Computed properties of CoNi2CuPt (C2)

CoNi2CuPt was modelled from RuNi2Cu2 (Imm2; itself made from Ni by substitution) by replacing Ru by Co, then replacing 50% of the Cu by Pt in an ordered pattern.

How was it computed?
We optimised the atoms and lattice with plane-wave r2SCAN in VASP, keeping the symmetry. For comparison we relaxed it with PBEsol (VASP) and the machine-learned potential PET-OMat-S.

Computing times, on virtual CPUs of a shared Intel Xeon server
Method | k-points | One run
r2SCAN (VASP) | 8×8×8 | not given
r2SCAN (GPAW) | 8×8×8 | 90 min on 8 CPUs
PBEsol (VASP) | 8×8×8 | not given
PET-OMat-S | n/a | under 1 s on 1 CPU
One run is the wall time to compute the 10-atom cell from scratch, at fixed geometry with those k-points, plus any analysis of its bands, orbitals and charges, which differs between methods.

r2SCAN tends to overstate a metal's moments. The spins were started parallel, and another order may lie lower.

What does the calculation predict?
Formation energy (eV/atom): r2SCAN gives −0.037, PBEsol gives −0.019, PET-OMat-S gives −0.030
Spin moment per atom (μB): r2SCAN gives 0.72, PBEsol gives 0.61
Volume per atom (Å³): r2SCAN gives 11.88, PBEsol gives 11.61, PET-OMat-S gives 12.06
Bulk modulus (GPa): PET-OMat-S gives 190

It has no band gap in r2SCAN, and the states at the Fermi level are mainly Ni d and Co d.

What is known of its stability?
At 0 K, PET-OMat-S finds no imaginary vibration in a supercell of 80 atoms. Its r2SCAN energy of mixing from CoNi2Cu2 and CoNi2Pt2 in the Imm2 structure is −14 meV/atom.

Where are the atoms?
Monoclinic, C2 (No. 5), with a = 4.444 Å, b = 12.782 Å, c = 4.458 Å, β = 110.2°
Ni 2a (0, 0.0005, 0), 2b (0, 0.5010, 1/2), 2b (0, 0.6992, 1/2), 2a (0, 0.2040, 0)
Pt 2b (0, 0.8970, 1/2), 2a (0, 0.6019, 0)
Cu 2a (0, 0.3991, 0), 2b (0, 0.1013, 1/2)
Co 2a (0, 0.7990, 0), 2b (0, 0.2969, 1/2)